Trigonal Mg4TeO7 from first principles

Mg4TeO7 was modelled from MgO2 (Pa-3) by replacing 12.5% of the O by Te in an ordered pattern.

Structure relaxed by r2SCAN in the program VASP. Also run on that structure: the hybrid HSE06 (VASP). Relaxed separately: PBEsol (VASP).

Computing times, on virtual CPUs of a shared Intel Xeon server
Method | k-points | One run
r2SCAN (VASP) | 5×5×5 | 2.2 min on 1 CPU
PBEsol (VASP) | 5×5×5 | 60 s on 1 CPU
SCAN (VASP) | 5×5×5 | 3.7 min on 1 CPU
rMS-RPBEl (VASP) | 5×5×5 | 3.2 min on 1 CPU
B1WC (VASP) | 3×3×3 | 8 min on 2 CPUs
HSE06 (VASP) | 3×3×3 | 8.1 min on 2 CPUs
HSE06+BSE (VASP) | 7×7×7 | 80 min on 16 CPUs
One run is the wall time to compute the 12-atom cell from scratch, at fixed geometry with those k-points, plus any analysis of its bands, orbitals and charges, which differs between methods. Semilocal runs correct the energies, forces and stresses of B1WC (VASP) and HSE06 (VASP) for a coarse k-mesh, and a single run's time leaves them out. The time of a method with +BSE in its name includes its semilocal bands and screening, but not the run whose gap it borrows.

A machine-learned potential finds that this structure, once disturbed, distorts and gains at least 115 meV per atom. Spin-orbit coupling is left out of the properties listed below, though the crystal holds Te. The HSE06 k-mesh is coarse, which can put its gap about 0.05 eV off.

The crystal is trigonal (R3). Its primitive cell in fractional coordinates:
a, b, c = 5.273, 5.273, 5.273 Å; α, β, γ = 90.9°, 90.9°, 90.9°
Te 0.3785 0.3785 0.3785
O 0.6029 0.6029 0.6029
O 0.0791 0.6111 0.9114
O 0.9088 0.4167 0.041
O 0.9114 0.0791 0.6111
O 0.041 0.9088 0.4167
O 0.6111 0.9114 0.0791
O 0.4167 0.041 0.9088
Mg 0.0009 0.0009 0.0009
Mg 0.5529 0.9563 0.5404
Mg 0.5404 0.5529 0.9563
Mg 0.9563 0.5404 0.5529

At 0 K, PBEsol finds it unstable against strain.

Property | Method and value
Band gap (eV) | r2SCAN gives 2.63, HSE06 gives 3.55, PBEsol gives 2.18
Formation energy (eV/atom) | r2SCAN gives −1.520, PBEsol gives −1.425
Volume per atom (Å³) | r2SCAN gives 12.21, PBEsol gives 12.14
Mean static permittivity | PBEsol gives 14.4
Harmonic-mean electron mass (m_e) | HSE06 gives 1.649
Harmonic-mean hole mass (m_e) | HSE06 gives 2.58

In r2SCAN the gap is indirect; the valence edge is mainly O p and Te p; the conduction edge is mainly Te p and O p. Excitons were added by the Bethe-Salpeter equation (HSE06+BSE, in VASP), on r2SCAN bands moved rigidly to the gap of HSE06. In tests, such excitons' binding energies lay 10 to 90% above those of published calculations. The ions are held still. In a polar crystal their screening weakens the real binding, at times severalfold if it is well under 1 eV. HSE06's gap is often 1 to 3 eV too narrow in a wide-gap crystal, and about 1 eV in a thin film, which puts the excitons too low by as much, and an index up to 15% too high. In HSE06+BSE, the lowest direct exciton's binding energy is 1.48 eV and the lowest bright exciton's energy is 2.19 eV. The binding energy counts from the smallest direct gap, and that exciton is bright.